Crystal record: Al6C3As2 (R-3m)

Al6C3As2 was modelled from Al6C3N2 (R3m) by replacing N by As.

How was it computed?
PBE: plane-wave DFT (VASP), gave the structure
MACE-MPA-0: machine-learned potential, relaxed for itself

Computing times, on virtual CPUs of a shared server
Method | k-points | One run
PBE (VASP) | 10×10×10 | 3.6 min on 2 CPUs
r2SCAN+rVV10 (VASP) | 10×10×10 | 7.9 min on 6 CPUs
MACE-MPA-0 | n/a | under 1 s on 1 CPU
One run is the wall time to compute the 11-atom cell from scratch, at fixed geometry with those k-points, plus any analysis of its bands, orbitals and charges, which differs between methods.

The density of states is a broadened average over interpolated bands, and can be 20% or more from the value at the Fermi level itself. The formation energy's elemental references include diamond-cubic C.

Where are the atoms?
The crystal is trigonal (R-3m). Its primitive cell in POSCAR format:
Al6C3As2
1.0
1.7742 3.0731 0
1.7742 -3.0731 0
0 2.0487 -15.4117
C As Al
3 2 6
Direct
0.1407 0.8593 0.5779
0.0003 0.9997 0.999
0.86 0.14 0.4201
0.7389 0.2611 0.7834
0.2618 0.7382 0.2146
0.0986 0.9014 0.7041
0.687 0.313 0.9391
0.1865 0.8135 0.4405
0.902 0.098 0.2939
0.8142 0.1858 0.5575
0.3137 0.6863 0.0589

What does the calculation predict?
Property | Method and value
Formation energy (eV/atom) | PBE gives −0.048, MACE-MPA-0 gives −0.090
Volume per atom (Å³) | PBE gives 15.28, MACE-MPA-0 gives 15.01
Bulk modulus (GPa) | MACE-MPA-0 gives 109
Density of states within 0.4 eV of E_F (states/eV per atom) | PBE gives 0.13

It has no band gap in PBE.

What is known of its stability?
At 0 K, MACE-MPA-0 finds no imaginary vibration in a supercell of 44 atoms.